Magnetic moments of Ta3Cr2Ga6 (Pmmn)

The starting structure is that of Zr3Mn2Ga6 (Pmmn), with Mn replaced by Cr, and Zr replaced by Ta.

VASP relaxed the atoms and the lattice in PBE, with PBE PAW potentials (Cr_pv, Ga_d, Ta_pv), a 520 eV cutoff, Gaussian smearing of 0.1 eV and 5×3×4 k-points along the computed cell's own vectors. The spins are collinear and spin–orbit coupling is left out, so no moment has an orbital part. An atom's moment is the part within a sphere round it, so the atoms' moments needn't add up to the cell's. In a test, a search of spin orders like the one below ended with antiparallel spins for three in four known antiferromagnets, and with parallel ones for seven in eight ferromagnets.

Computing times, on virtual CPUs of a shared server
Method | k-points | Work | Runs | Total CPU time
PBE (VASP) | 5×3×4 | 1 cell of 22 atoms, relaxed | 4 | 5.4 h
A total includes any relaxation, mostly from another method's geometry, and further runs for band edges, spin states, other properties or references, whose cells and meshes can differ.

The PBE formation energy is against the pure elements, each relaxed by the same method, and has no fitted corrections. In a test on known compounds, such values lay typically 0.05 eV per atom from measured enthalpies, and over 0.18 in one case of ten. It doesn't show whether the crystal is stable against other compounds.

The crystal is orthorhombic (Pmmn). Its 22-atom cell in fractional coordinates:
a, b, c = 5.194, 8.513, 7.635 Å; α, β, γ = 90°, 90°, 90°
Cr 0.25 0.25 0.5
Cr 0.25 0.75 0.5
Cr 0.75 0.25 0.5
Cr 0.75 0.75 0.5
Ga 0.5 0.1897 0.2257
Ga 0.5 0.8103 0.2257
Ga 0 0.3103 0.7743
Ga 0 0.6897 0.7743
Ga 0.5 0.5 0.6399
Ga 0 0 0.3601
Ga 0 0.5 0.4376
Ga 0.5 0 0.5624
Ga 0.2639 0.5 0.9718
Ga 0.7361 0.5 0.9718
Ga 0.2361 0 0.0282
Ga 0.7639 0 0.0282
Ta 0.5 0.7837 0.8356
Ta 0.5 0.2163 0.8356
Ta 0 0.7163 0.1644
Ta 0 0.2837 0.1644
Ta 0.5 0.5 0.2946
Ta 0 0 0.7054

Spin moments in μB, in the same order of atoms:
PBE: 0.37 0.37 0.37 0.37 0.00 0.00 0.00 0.00 −0.01 −0.01 −0.01 −0.01 0.01 0.01 0.01 0.01 −0.01 −0.01 −0.01 −0.01 −0.02 −0.02

Property | Method and value
Net spin moment of the 22-atom cell | PBE gives 1.44 μB
Formation energy | PBE gives −0.107 eV/atom
Volume | PBE gives 15.35 Å³ per atom

In PBE the state given has parallel spins, and no gap or one of under 0.1 eV. Its spins started with sizes of 3 μB on Cr. The crystal was first relaxed from a start with parallel spins, and two other patterns of signs were then tried at that geometry. The first state is the one given. The nearest other had antiparallel spins that cancel, and lay 2 meV per atom of Cr above it. So small a difference leaves the true order open. The relaxation kept the symmetry of the atoms and their starting spins. Any distortions of under 0.02 Å were then averaged out.